Relaxed structures: Cd3SeS2

In Cd3SeS2, one S atom in 10 was replaced by As, Br or Te. All runs used one cell of 30 atoms, in which the atoms and the lattice relaxed.

As substituting for S in Cd3SeS2 (Imm2), 1 in 10, spin-polarized, relaxed in r2SCAN:
30
Lattice="-0.0416 3.0071 8.9742 -8.9713 3.0056 0.042 -5.9859 -5.9426 5.9866" pbc="T T T"
Se -1.533 -1.472 1.526
S -4.503 1.543 1.49
Cd -3.024 0.127 3.001
Cd -6.06 2.932 2.966
Cd -8.946 -0.022 3.106
Se -4.501 -1.468 4.509
S -1.497 1.52 4.496
S -7.523 1.563 4.544
S -10.503 -1.443 4.573
Cd -9.014 -3.006 5.922
Cd -5.986 -5.889 6.01
Cd -6.005 0.128 5.999
Cd -9.044 3 5.999
Cd -2.944 2.971 6.011
Cd -11.96 -0.01 6.088
Se -7.498 -1.483 7.472
S -13.479 -1.442 7.548
S -4.464 1.533 7.466
S -10.528 1.552 7.495
Se -7.497 4.524 7.522
Cd -3.063 -0.006 8.939
Cd -5.958 -2.987 9.023
Cd -9.002 0.114 8.957
Cd -5.93 2.942 9.017
Se -10.5 -1.469 10.481
S -4.499 -1.476 10.463
As -7.519 1.564 10.524
Cd -6.03 -0.041 11.927
Cd -11.96 0.127 11.997
S -7.515 -1.458 13.473

As substituting for S in Cd3SeS2 (Imm2), 1 in 10, spin-polarized, relaxed in PBEsol (doubtful: it relaxed to a cell whose proportions differ from the given one's by over 8%):
30
Lattice="-0.0335 2.9772 8.8977 -8.8954 2.9752 0.0341 -5.931 -5.8847 5.9308" pbc="T T T"
Se -1.516 -1.462 1.514
S -4.465 1.527 1.473
Cd -6.007 2.903 2.936
Cd -2.996 0.127 2.973
Cd -8.868 -0.023 3.077
Se -4.458 -1.457 4.468
S -10.41 -1.433 4.525
S -7.455 1.544 4.499
S -1.48 1.504 4.455
Cd -8.932 -2.979 5.864
Cd -5.948 0.127 5.943
Cd -8.963 2.97 5.94
Cd -5.931 -5.829 5.954
Cd -11.854 -0.012 6.026
Cd -2.912 2.942 5.958
Se -7.431 -1.469 7.404
S -10.436 1.537 7.418
S -4.42 1.518 7.399
S -13.36 -1.43 7.473
Se -7.425 4.476 7.453
Cd -5.899 -2.956 8.943
Cd -3.031 -0.007 8.859
Cd -8.925 0.121 8.869
Cd -5.869 2.913 8.937
Se -10.402 -1.457 10.381
S -4.453 -1.461 10.372
As -7.45 1.543 10.425
Cd -5.971 -0.037 11.82
Cd -11.849 0.126 11.883
S -7.439 -1.446 13.352

Br substituting for S in Cd3SeS2 (Imm2), 1 in 10, relaxed in r2SCAN:
30
Lattice="-0.0076 3.0016 9.0278 -9.0259 3.0011 0.0078 -6.031 -6.028 6.0319" pbc="T T T"
S -4.506 1.543 1.509
Cd -3.008 0.095 2.994
Cd -6.088 2.965 2.961
Cd -9.189 0.111 3.256
Se -4.507 -1.488 4.524
S -7.528 1.515 4.521
S -1.487 1.477 4.517
S -10.561 -1.534 4.575
Cd -9.053 -3.052 5.996
Cd -6.034 0.087 6.024
Cd -2.924 2.92 6.044
Cd -9.069 2.958 5.987
Cd -6.023 -5.923 6.069
Cd -12.037 -0.054 6.09
Se -7.492 -1.538 7.531
S -10.57 1.513 7.5
S -4.48 1.48 7.513
Se -7.55 4.525 7.518
S -13.543 -1.504 7.564
Cd -9.233 -0.12 8.864
Cd -5.785 3.146 8.878
Cd -3.07 -0.067 8.993
Cd -5.988 -3.1 9.108
S -4.531 -1.525 10.513
Br -7.521 1.506 10.54
Se -1.531 1.49 10.513
Se -10.56 -1.569 10.582
Cd -12.053 0.07 12.039
Cd -5.915 -0.229 12.182
S -7.569 -1.544 13.562

Br substituting for S in Cd3SeS2 (Imm2), 1 in 10, relaxed in PBEsol (doubtful: it relaxed to a cell whose proportions differ from the given one's by over 8%):
30
Lattice="-0.006 2.9709 8.9455 -8.9435 2.9715 0.0058 -5.9766 -5.9744 5.9785" pbc="T T T"
S -4.464 1.527 1.496
Cd -6.031 2.937 2.93
Cd -2.979 0.091 2.967
Cd -9.097 0.101 3.223
S -10.465 -1.525 4.532
Se -4.463 -1.475 4.485
S -7.455 1.501 4.477
S -1.473 1.464 4.475
Cd -8.974 -3.029 5.942
Cd -8.988 2.924 5.926
Cd -5.968 -5.866 6.015
Cd -11.921 -0.057 6.034
Cd -5.98 0.086 5.969
Cd -2.898 2.891 5.991
S -10.473 1.498 7.43
S -4.438 1.462 7.444
Se -7.484 4.479 7.446
S -13.418 -1.492 7.494
Se -7.421 -1.531 7.461
Cd -9.145 -0.118 8.785
Cd -5.738 3.107 8.803
Cd -3.043 -0.069 8.912
Cd -5.933 -3.075 9.028
S -4.489 -1.514 10.418
Br -7.452 1.487 10.443
Se -1.513 1.474 10.416
Se -10.465 -1.561 10.487
Cd -11.945 0.066 11.931
Cd -5.866 -0.226 12.067
S -7.5 -1.535 13.44

Te substituting for S in Cd3SeS2 (Imm2), 1 in 10, relaxed in r2SCAN:
30
Lattice="0.0023 3.0007 9.0116 -9.0109 3 -0.0021 -6.0059 -6 6.0058" pbc="T T T"
Se -1.562 -1.486 1.522
S -4.489 1.571 1.482
Cd -3.04 0.127 3.001
Cd -6.096 2.921 2.956
Cd -9.107 0.068 3.194
Se -4.481 -1.493 4.533
S -1.472 1.495 4.497
S -10.552 -1.513 4.568
S -7.539 1.539 4.554
Cd -9.011 -3.041 5.922
Cd -6.003 0.106 6.009
Cd -9.061 2.992 6.003
Cd -2.905 2.956 6.011
Cd -6.004 -5.948 6.055
Cd -12.014 -0.053 6.078
S -13.523 -1.509 7.539
Se -7.476 -1.54 7.467
S -10.565 1.516 7.464
S -4.438 1.513 7.466
Se -7.501 4.55 7.483
Cd -9.133 -0.04 8.875
Cd -5.824 3.077 8.924
Cd -3.052 -0.031 8.959
Cd -5.958 -3.042 9.064
Se -10.534 -1.577 10.5
S -4.467 -1.526 10.48
Te -7.505 1.515 10.52
Cd -11.965 0.084 11.977
Cd -5.925 -0.165 12.078
S -7.499 -1.555 13.532

Te substituting for S in Cd3SeS2 (Imm2), 1 in 10, relaxed in PBEsol (doubtful: it relaxed to a cell whose proportions differ from the given one's by over 8%):
30
Lattice="0.0031 2.9737 8.93 -8.9293 2.973 -0.0029 -5.951 -5.9462 5.9508" pbc="T T T"
Se -1.546 -1.477 1.508
S -4.448 1.558 1.469
Cd -6.041 2.897 2.927
Cd -3.011 0.125 2.972
Cd -9.021 0.065 3.167
S -10.456 -1.5 4.526
Se -4.442 -1.48 4.489
S -7.469 1.525 4.511
S -1.459 1.48 4.456
Cd -8.929 -3.013 5.868
Cd -8.979 2.963 5.946
Cd -5.948 -5.893 6.001
Cd -11.904 -0.052 6.021
Cd -5.947 0.107 5.954
Cd -2.876 2.928 5.958
Se -7.408 -1.525 7.401
S -10.469 1.504 7.394
S -4.397 1.5 7.398
Se -7.432 4.506 7.415
S -13.4 -1.493 7.47
Cd -9.052 -0.036 8.793
Cd -5.768 3.048 8.845
Cd -3.025 -0.031 8.878
Cd -5.903 -3.016 8.983
Se -10.437 -1.563 10.405
S -4.427 -1.511 10.384
Te -7.437 1.502 10.422
Cd -11.858 0.085 11.868
Cd -5.875 -0.165 11.965
S -7.43 -1.541 13.41
